Relaxed structures: HfZrSnS6

In HfZrSnS6, every S atom was replaced by Se or Te. Each began in the structure of HfZrSnS6, and the atoms and the lattice relaxed within its symmetry.

HfZrSnSe6 (P3m1), held on the lattice of HfZrSnS6, relaxed in PBE+D3(BJ) (VASP):
{"group": "P3m1", "cell": {"a": 3.631, "c": 17.238}, "sites": [["Hf", "1a", 0, 0, 0.6661], ["Se", "1b", "1/3", "2/3", 0.2394], ["Se", "1b", "1/3", "2/3", 0.5736], ["Se", "1b", "1/3", "2/3", 0.9055], ["Se", "1c", "2/3", "1/3", 0.095], ["Se", "1c", "2/3", "1/3", 0.4277], ["Se", "1c", "2/3", "1/3", 0.7588], ["Sn", "1a", 0, 0, 0.0003], ["Zr", "1a", 0, 0, 0.3337]]}
